Relaxed structures: C12Cl8N4S2

Hydrostatic pressure was applied to C12Cl8N4S2. The atoms and the lattice relaxed at each pressure.

C12Cl8N4S2 (C2/m), unstable to distortion according to a learned potential, relaxed in HSE06+D3 (VASP):
{"group": "C2/m", "cell": {"a": 10.057, "b": 6.939, "c": 13.279, "beta": 91.42}, "sites": [["C", "4i", 0.0608, 0.5, 0.4064], ["C", "4i", 0.0846, 0.5, 0.5956], ["C", "4i", 0.1382, 0, 0.2447], ["C", "4i", 0.1415, 0.5, 0.5022], ["C", "4i", 0.1495, 0.5, 0.7956], ["C", "4i", 0.2232, 0, 0.1631], ["Cl", "4i", 0.0257, 0.5, 0.879], ["Cl", "4i", 0.0297, 0, 0.7567], ["Cl", "4i", 0.1778, 0, 0.0403], ["Cl", "4i", 0.1935, 0, 0.5229], ["N", "4i", 0.1626, 0.5, 0.6892], ["N", "4i", 0.2059, 0, 0.329], ["S", "4i", 0.1387, 0.5, 0.3013]]}

C12Cl8N4S2 (C2/m), unstable to distortion according to a learned potential, relaxed in r2SCAN+rVV10 (our DFT code):
{"group": "C2/m", "cell": {"a": 9.935, "b": 6.522, "c": 13.136, "beta": 91.49}, "sites": [["C", "4i", 0.0621, 0.5, 0.4054], ["C", "4i", 0.0844, 0.5, 0.5969], ["C", "4i", 0.1344, 0, 0.2412], ["C", "4i", 0.1428, 0.5, 0.5019], ["C", "4i", 0.1506, 0.5, 0.7997], ["C", "4i", 0.2199, 0, 0.1587], ["Cl", "4i", 0.0249, 0.5, 0.8849], ["Cl", "4i", 0.0367, 0, 0.759], ["Cl", "4i", 0.1728, 0, 0.0338], ["Cl", "4i", 0.1883, 0, 0.523], ["N", "4i", 0.1635, 0.5, 0.6917], ["N", "4i", 0.2028, 0, 0.3269], ["S", "4i", 0.142, 0.5, 0.2978]]}

C12Cl8N4S2 (C2/m), unstable to distortion according to a learned potential, relaxed in vdW-DF-C09 (SIESTA) (doubtful: it relaxed to a cell whose proportions differ from the given one's by over 8%):
{"group": "C2/m", "cell": {"a": 9.972, "b": 6.251, "c": 13.059, "beta": 91.08}, "sites": [["C", "4i", 0.0626, 0.5, 0.4023], ["C", "4i", 0.085, 0.5, 0.5985], ["C", "4i", 0.1286, 0, 0.2399], ["C", "4i", 0.1437, 0.5, 0.4997], ["C", "4i", 0.1529, 0.5, 0.8021], ["C", "4i", 0.2157, 0, 0.1547], ["Cl", "4i", 0.0247, 0.5, 0.8887], ["Cl", "4i", 0.044, 0, 0.7582], ["Cl", "4i", 0.1702, 0, 0.0273], ["Cl", "4i", 0.1859, 0, 0.527], ["N", "4i", 0.1664, 0.5, 0.6928], ["N", "4i", 0.1983, 0, 0.3283], ["S", "4i", 0.1462, 0.5, 0.2919]]}

C12Cl8N4S2 (C2/m), at 1 GPa, relaxed in HSE06+D3 (VASP):
{"group": "C2/m", "cell": {"a": 9.86, "b": 6.61, "c": 13.029, "beta": 91.51}, "sites": [["C", "4i", 0.0623, 0.5, 0.4051], ["C", "4i", 0.0856, 0.5, 0.5975], ["C", "4i", 0.133, 0, 0.2387], ["C", "4i", 0.1441, 0.5, 0.5026], ["C", "4i", 0.1503, 0.5, 0.8009], ["C", "4i", 0.2203, 0, 0.156], ["Cl", "4i", 0.0234, 0.5, 0.8849], ["Cl", "4i", 0.0381, 0, 0.7627], ["Cl", "4i", 0.1755, 0, 0.0307], ["Cl", "4i", 0.1875, 0, 0.5224], ["N", "4i", 0.1645, 0.5, 0.6929], ["N", "4i", 0.2013, 0, 0.325], ["S", "4i", 0.1422, 0.5, 0.2983]]}

C12Cl8N4S2 (C2/m), at 1 GPa, relaxed in rVV10 (our DFT code):
{"group": "C2/m", "cell": {"a": 9.845, "b": 6.35, "c": 12.971, "beta": 91.59}, "sites": [["C", "4i", 0.0632, 0.5, 0.4039], ["C", "4i", 0.0847, 0.5, 0.5983], ["C", "4i", 0.1294, 0, 0.2354], ["C", "4i", 0.1438, 0.5, 0.5015], ["C", "4i", 0.152, 0.5, 0.8042], ["C", "4i", 0.2173, 0, 0.1522], ["Cl", "4i", 0.0224, 0.5, 0.8894], ["Cl", "4i", 0.0448, 0, 0.7651], ["Cl", "4i", 0.1718, 0, 0.0241], ["Cl", "4i", 0.1832, 0, 0.5233], ["N", "4i", 0.1657, 0.5, 0.6945], ["N", "4i", 0.1977, 0, 0.3237], ["S", "4i", 0.1467, 0.5, 0.2943]]}

C12Cl8N4S2 (C2/m), at 1 GPa, relaxed in r2SCAN+D3(BJ) (our DFT code):
{"group": "C2/m", "cell": {"a": 9.833, "b": 6.38, "c": 12.994, "beta": 91.57}, "sites": [["C", "4i", 0.0628, 0.5, 0.4047], ["C", "4i", 0.0849, 0.5, 0.5979], ["C", "4i", 0.1317, 0, 0.2376], ["C", "4i", 0.1441, 0.5, 0.5021], ["C", "4i", 0.1508, 0.5, 0.8026], ["C", "4i", 0.2186, 0, 0.1546], ["Cl", "4i", 0.0234, 0.5, 0.8877], ["Cl", "4i", 0.041, 0, 0.7628], ["Cl", "4i", 0.1724, 0, 0.0282], ["Cl", "4i", 0.1853, 0, 0.5227], ["N", "4i", 0.1646, 0.5, 0.6937], ["N", "4i", 0.2003, 0, 0.3246], ["S", "4i", 0.144, 0.5, 0.2963]]}

C12Cl8N4S2 (C2/m), at 1 GPa, relaxed in r2SCAN+rVV10 (our DFT code):
{"group": "C2/m", "cell": {"a": 9.813, "b": 6.321, "c": 12.961, "beta": 91.62}, "sites": [["C", "4i", 0.0631, 0.5, 0.4046], ["C", "4i", 0.0848, 0.5, 0.5982], ["C", "4i", 0.1314, 0, 0.2368], ["C", "4i", 0.1442, 0.5, 0.5022], ["C", "4i", 0.1509, 0.5, 0.8032], ["C", "4i", 0.2184, 0, 0.1536], ["Cl", "4i", 0.0231, 0.5, 0.8884], ["Cl", "4i", 0.0416, 0, 0.7633], ["Cl", "4i", 0.1722, 0, 0.0269], ["Cl", "4i", 0.1846, 0, 0.5224], ["N", "4i", 0.1646, 0.5, 0.6942], ["N", "4i", 0.2001, 0, 0.3241], ["S", "4i", 0.1447, 0.5, 0.2959]]}

C12Cl8N4S2 (C2/m), at 1 GPa, relaxed in vdW-DF-C09 (SIESTA) (doubtful: it relaxed to a cell whose proportions differ from the given one's by over 8%):
{"group": "C2/m", "cell": {"a": 9.882, "b": 6.099, "c": 12.9, "beta": 91.21}, "sites": [["C", "4i", 0.063, 0.5, 0.4013], ["C", "4i", 0.0855, 0.5, 0.5996], ["C", "4i", 0.1258, 0, 0.2363], ["C", "4i", 0.1447, 0.5, 0.4998], ["C", "4i", 0.1539, 0.5, 0.805], ["C", "4i", 0.2138, 0, 0.1504], ["Cl", "4i", 0.0241, 0.5, 0.8915], ["Cl", "4i", 0.0482, 0, 0.7613], ["Cl", "4i", 0.1693, 0, 0.0212], ["Cl", "4i", 0.1834, 0, 0.527], ["N", "4i", 0.1678, 0.5, 0.6948], ["N", "4i", 0.1958, 0, 0.3262], ["S", "4i", 0.1477, 0.5, 0.2899]]}

C12Cl8N4S2 (C2/m), at 2 GPa, relaxed in HSE06+D3 (VASP):
{"group": "C2/m", "cell": {"a": 9.746, "b": 6.413, "c": 12.896, "beta": 91.58}, "sites": [["C", "4i", 0.0632, 0.5, 0.4045], ["C", "4i", 0.0861, 0.5, 0.5985], ["C", "4i", 0.13, 0, 0.2353], ["C", "4i", 0.1456, 0.5, 0.5029], ["C", "4i", 0.1506, 0.5, 0.8037], ["C", "4i", 0.2187, 0, 0.1522], ["Cl", "4i", 0.022, 0.5, 0.8877], ["Cl", "4i", 0.0427, 0, 0.7659], ["Cl", "4i", 0.1746, 0, 0.0255], ["Cl", "4i", 0.1841, 0, 0.522], ["N", "4i", 0.1655, 0.5, 0.6948], ["N", "4i", 0.1987, 0, 0.3228], ["S", "4i", 0.1442, 0.5, 0.2968]]}

C12Cl8N4S2 (C2/m), at 2 GPa, relaxed in rVV10 (our DFT code):
{"group": "C2/m", "cell": {"a": 9.773, "b": 6.218, "c": 12.863, "beta": 91.61}, "sites": [["C", "4i", 0.0635, 0.5, 0.4033], ["C", "4i", 0.085, 0.5, 0.599], ["C", "4i", 0.1273, 0, 0.2334], ["C", "4i", 0.1446, 0.5, 0.5014], ["C", "4i", 0.1526, 0.5, 0.8059], ["C", "4i", 0.216, 0, 0.1497], ["Cl", "4i", 0.0219, 0.5, 0.8911], ["Cl", "4i", 0.0479, 0, 0.7667], ["Cl", "4i", 0.1712, 0, 0.0204], ["Cl", "4i", 0.1813, 0, 0.5236], ["N", "4i", 0.1667, 0.5, 0.6956], ["N", "4i", 0.1959, 0, 0.3226], ["S", "4i", 0.1479, 0.5, 0.2929]]}

C12Cl8N4S2 (C2/m), at 2 GPa, relaxed in r2SCAN+D3(BJ) (our DFT code):
{"group": "C2/m", "cell": {"a": 9.75, "b": 6.228, "c": 12.869, "beta": 91.61}, "sites": [["C", "4i", 0.0634, 0.5, 0.4039], ["C", "4i", 0.0852, 0.5, 0.5987], ["C", "4i", 0.1293, 0, 0.2351], ["C", "4i", 0.145, 0.5, 0.5021], ["C", "4i", 0.1514, 0.5, 0.8048], ["C", "4i", 0.2172, 0, 0.1515], ["Cl", "4i", 0.0225, 0.5, 0.8899], ["Cl", "4i", 0.0445, 0, 0.7649], ["Cl", "4i", 0.1717, 0, 0.0238], ["Cl", "4i", 0.183, 0, 0.5228], ["N", "4i", 0.1656, 0.5, 0.6951], ["N", "4i", 0.1983, 0, 0.3231], ["S", "4i", 0.1457, 0.5, 0.2947]]}

C12Cl8N4S2 (C2/m), at 2 GPa, relaxed in r2SCAN+rVV10 (our DFT code):
{"group": "C2/m", "cell": {"a": 9.735, "b": 6.182, "c": 12.845, "beta": 91.61}, "sites": [["C", "4i", 0.0636, 0.5, 0.4039], ["C", "4i", 0.0851, 0.5, 0.5989], ["C", "4i", 0.1292, 0, 0.2346], ["C", "4i", 0.1451, 0.5, 0.5021], ["C", "4i", 0.1514, 0.5, 0.8052], ["C", "4i", 0.2171, 0, 0.1509], ["Cl", "4i", 0.0223, 0.5, 0.8904], ["Cl", "4i", 0.0449, 0, 0.7651], ["Cl", "4i", 0.1716, 0, 0.0229], ["Cl", "4i", 0.1825, 0, 0.5227], ["N", "4i", 0.1655, 0.5, 0.6954], ["N", "4i", 0.1983, 0, 0.3228], ["S", "4i", 0.1462, 0.5, 0.2943]]}

C12Cl8N4S2 (C2/m), at 2 GPa, relaxed in vdW-DF-C09 (SIESTA):
{"group": "C2/m", "cell": {"a": 9.813, "b": 5.995, "c": 12.804, "beta": 91.32}, "sites": [["C", "4i", 0.0634, 0.5, 0.4008], ["C", "4i", 0.0859, 0.5, 0.6003], ["C", "4i", 0.1238, 0, 0.2341], ["C", "4i", 0.1455, 0.5, 0.4998], ["C", "4i", 0.1544, 0.5, 0.8067], ["C", "4i", 0.2126, 0, 0.1478], ["Cl", "4i", 0.0235, 0.5, 0.8932], ["Cl", "4i", 0.0512, 0, 0.7633], ["Cl", "4i", 0.1689, 0, 0.0174], ["Cl", "4i", 0.1815, 0, 0.527], ["N", "4i", 0.1687, 0.5, 0.6959], ["N", "4i", 0.194, 0, 0.3249], ["S", "4i", 0.1486, 0.5, 0.2887]]}

C12Cl8N4S2 (C2/m), at 3 GPa, relaxed in HSE06+D3 (VASP):
{"group": "C2/m", "cell": {"a": 9.665, "b": 6.268, "c": 12.8, "beta": 91.61}, "sites": [["C", "4i", 0.0637, 0.5, 0.404], ["C", "4i", 0.0864, 0.5, 0.5991], ["C", "4i", 0.1278, 0, 0.2332], ["C", "4i", 0.1466, 0.5, 0.5029], ["C", "4i", 0.151, 0.5, 0.8054], ["C", "4i", 0.2175, 0, 0.1498], ["Cl", "4i", 0.0212, 0.5, 0.8896], ["Cl", "4i", 0.0461, 0, 0.7675], ["Cl", "4i", 0.1738, 0, 0.022], ["Cl", "4i", 0.1817, 0, 0.522], ["N", "4i", 0.1664, 0.5, 0.696], ["N", "4i", 0.1969, 0, 0.3215], ["S", "4i", 0.1454, 0.5, 0.2956]]}

C12Cl8N4S2 (C2/m), at 3 GPa, relaxed in rVV10 (our DFT code):
{"group": "C2/m", "cell": {"a": 9.716, "b": 6.115, "c": 12.777, "beta": 91.62}, "sites": [["C", "4i", 0.0638, 0.5, 0.4028], ["C", "4i", 0.0853, 0.5, 0.5994], ["C", "4i", 0.1256, 0, 0.2319], ["C", "4i", 0.1453, 0.5, 0.5012], ["C", "4i", 0.1531, 0.5, 0.8071], ["C", "4i", 0.2149, 0, 0.1478], ["Cl", "4i", 0.0215, 0.5, 0.8924], ["Cl", "4i", 0.0503, 0, 0.7676], ["Cl", "4i", 0.1707, 0, 0.0176], ["Cl", "4i", 0.1797, 0, 0.524], ["N", "4i", 0.1675, 0.5, 0.6964], ["N", "4i", 0.1944, 0, 0.3219], ["S", "4i", 0.1488, 0.5, 0.2917]]}

C12Cl8N4S2 (C2/m), at 3 GPa, relaxed in r2SCAN+D3(BJ) (our DFT code):
{"group": "C2/m", "cell": {"a": 9.688, "b": 6.114, "c": 12.773, "beta": 91.62}, "sites": [["C", "4i", 0.0637, 0.5, 0.4034], ["C", "4i", 0.0854, 0.5, 0.5992], ["C", "4i", 0.1274, 0, 0.2334], ["C", "4i", 0.1456, 0.5, 0.5019], ["C", "4i", 0.152, 0.5, 0.8063], ["C", "4i", 0.216, 0, 0.1494], ["Cl", "4i", 0.0221, 0.5, 0.8914], ["Cl", "4i", 0.0472, 0, 0.766], ["Cl", "4i", 0.1711, 0, 0.0207], ["Cl", "4i", 0.1813, 0, 0.5232], ["N", "4i", 0.1664, 0.5, 0.6961], ["N", "4i", 0.1968, 0, 0.3222], ["S", "4i", 0.1469, 0.5, 0.2934]]}

C12Cl8N4S2 (C2/m), at 3 GPa, relaxed in r2SCAN+rVV10 (our DFT code):
{"group": "C2/m", "cell": {"a": 9.675, "b": 6.076, "c": 12.755, "beta": 91.61}, "sites": [["C", "4i", 0.0639, 0.5, 0.4033], ["C", "4i", 0.0853, 0.5, 0.5994], ["C", "4i", 0.1275, 0, 0.2331], ["C", "4i", 0.1457, 0.5, 0.502], ["C", "4i", 0.1519, 0.5, 0.8065], ["C", "4i", 0.2161, 0, 0.1489], ["Cl", "4i", 0.0217, 0.5, 0.8918], ["Cl", "4i", 0.0474, 0, 0.7661], ["Cl", "4i", 0.1712, 0, 0.02], ["Cl", "4i", 0.1809, 0, 0.523], ["N", "4i", 0.1663, 0.5, 0.6963], ["N", "4i", 0.1969, 0, 0.322], ["S", "4i", 0.1474, 0.5, 0.2932]]}

C12Cl8N4S2 (C2/m), at 3 GPa, relaxed in vdW-DF-C09 (SIESTA):
{"group": "C2/m", "cell": {"a": 9.765, "b": 5.904, "c": 12.711, "beta": 91.31}, "sites": [["C", "4i", 0.0635, 0.5, 0.4001], ["C", "4i", 0.0862, 0.5, 0.6007], ["C", "4i", 0.1222, 0, 0.2327], ["C", "4i", 0.146, 0.5, 0.4995], ["C", "4i", 0.1551, 0.5, 0.808], ["C", "4i", 0.2115, 0, 0.1459], ["Cl", "4i", 0.0232, 0.5, 0.8945], ["Cl", "4i", 0.0533, 0, 0.764], ["Cl", "4i", 0.1685, 0, 0.0145], ["Cl", "4i", 0.1803, 0, 0.5276], ["N", "4i", 0.1696, 0.5, 0.6967], ["N", "4i", 0.1926, 0, 0.3243], ["S", "4i", 0.1493, 0.5, 0.2872]]}
